Relaxed structures: CrGa4

In CrGa4, every Cr atom was replaced by Mo or W. Each began in the structure of CrGa4, and the atoms and the lattice relaxed within its symmetry.

CrGa4 (Immm), spin-polarized, not the ground state, unstable to distortion according to a learned potential, relaxed in PBEsol (GPAW) (doubtful):
{"group": "Immm", "cell": {"a": 4.208, "b": 5.585, "c": 7.167}, "sites": [["Cr", "2a", 0, 0, 0], ["Ga", "8l", 0, 0.2409, 0.3328]]}

MoGa4 (Immm), unstable to distortion according to a learned potential, relaxed in PBEsol (GPAW) (doubtful):
{"group": "Immm", "cell": {"a": 3.883, "b": 5.915, "c": 7.431}, "sites": [["Ga", "8l", 0, 0.2156, 0.341], ["Mo", "2a", 0, 0, 0]]}

WGa4 (Immm), unstable to distortion according to a learned potential, relaxed in PBEsol (GPAW) (doubtful):
{"group": "Immm", "cell": {"a": 3.934, "b": 5.87, "c": 7.388}, "sites": [["Ga", "8l", 0, 0.218, 0.34], ["W", "2a", 0, 0, 0]]}

MoGa4 (Immm), held on the lattice of CrGa4, spin-polarized, relaxed in PBEsol (GPAW) (doubtful):
{"group": "Immm", "cell": {"a": 4.209, "b": 5.585, "c": 7.166}, "sites": [["Ga", "8l", 0, 0.241, 0.3334], ["Mo", "2a", 0, 0, 0]]}
